Monoclinic Sc3B5N8 from first principles

This crystal was derived from Al3B5N8 (Cm; itself made from BN by substitution) by replacing Al by Sc.

Method
The geometry is from r2SCAN (VASP, 520 eV cutoff) under symmetry constraints. Single-point runs followed with mBJ (VASP).

Computing times, on virtual CPUs of a shared Intel Xeon server
Method | k-points | One run
r2SCAN (VASP) | 5×5×5 | not given
r2SCAN (GPAW) | 5×5×5 | 10 min on 8 CPUs
mBJ (VASP) | 5×5×5 | not given
One run is the wall time to compute the 16-atom cell from scratch, at fixed geometry with those k-points, plus any analysis of its bands, orbitals and charges, which differs between methods.

An atom moved by 1.4 Å as the cell relaxed, so its bonds may not be those that it was built with. The cell's proportions changed by 35% as it relaxed. A machine-learned potential finds that this structure, once disturbed, distorts and gains at least 134 meV per atom.

Properties
Band gap (eV): r2SCAN gives 2.14, mBJ gives 2.64
Formation energy (eV/atom): r2SCAN gives −1.217
Volume per atom (Å³): r2SCAN gives 9.48
Harmonic-mean electron mass (m_e): r2SCAN gives 1.295

In r2SCAN the gap is nearly direct; the valence edge is mainly N p; the conduction edge is mainly Sc d.

Stability
At 0 K, the machine-learned potential PET-OMat-S finds it unstable, with imaginary vibration at the zone centre (down to 199i cm⁻¹).

Structure
The crystal is monoclinic (Cm). Its primitive cell in fractional coordinates:
a, b, c = 5.699, 5.699, 5.674 Å; α, β, γ = 96.31°, 96.31°, 56.01°
B 0.9743 0.5915 0.0017
B 0.5915 0.9743 0.0017
B 0.1984 0.1984 0.6451
B 0.6898 0.1928 0.3554
B 0.1928 0.6898 0.3554
N 0.1908 0.1908 0.3954
N 0.7064 0.7064 0.1193
N 0.9715 0.4235 0.7911
N 0.4235 0.9715 0.7911
N 0.1751 0.6671 0.086
N 0.6671 0.1751 0.086
N 0.9235 0.9235 0.4754
N 0.4795 0.4795 0.4724
Sc 0.7123 0.7123 0.4892
Sc 0.0871 0.0871 0.0789
Sc 0.5164 0.5164 0.8559